Orthorhombic ZrWTi2Si4 from first principles

The starting structure is that of TiSi (Pmm2), with 1/4 of the Ti replaced by Zr and 1/4 of the Ti replaced by W in one ordered arrangement.

How was it computed?
We optimised the atoms and lattice with plane-wave r2SCAN in VASP, keeping the symmetry. We then ran PW91 (GPAW) on the result. For comparison we relaxed it with PBE (VASP).

Computing times, on virtual CPUs of a shared server
Method | k-points | One run
r2SCAN (VASP) | 10×5×7 | not given
r2SCAN (GPAW) | 10×5×7 | 2.2 min on 8 CPUs
PBE (VASP) | 10×5×7 | not given
PW91 (GPAW) | 10×5×7 | 3.1 min on 2 CPUs
r2SCAN+rVV10 (VASP) | 10×5×7 | not given
One run is the wall time to compute the 8-atom cell from scratch, at fixed geometry with those k-points, plus any analysis of its bands, orbitals and charges, which differs between methods.

A machine-learned potential finds that this structure, once disturbed, distorts and gains at least 216 meV per atom. The density of states is a broadened average over interpolated bands, and can be 20% or more from the value at the Fermi level itself. The k-mesh alone can make changes of about 3% in the density of states, so its trend here is hardly resolved.

Where are the atoms?
{"space_group": "Pmm2 (No. 25)", "abc_angstrom": [3.572, 7.413, 4.773], "angles": [90, 90, 90], "sites": [["Si", "2g", 0, 0.266, 0.629], ["Si", "2h", 0.5, 0.2522, 0.0005], ["Ti", "1b", 0, 0.5, 0.1017], ["Ti", "1d", 0.5, 0.5, 0.5875], ["Zr", "1c", 0.5, 0, 0.4735], ["W", "1a", 0, 0, 0.9842]]}

What does the calculation predict?
Property | Method and value
Formation energy (eV/atom) | r2SCAN gives −0.353, PBE gives −0.357
Volume per atom (Å³) | r2SCAN gives 15.80, PBE gives 15.89
Density of states at E_F (states/eV per atom) | r2SCAN gives 0.49, PBE gives 0.58, PW91 gives 0.57

It has no band gap in r2SCAN, and the states at the Fermi level are mainly Ti d and W d. The machine-learned potential SevenNet-l3i5 has no result, as it relaxes the crystal to another structure.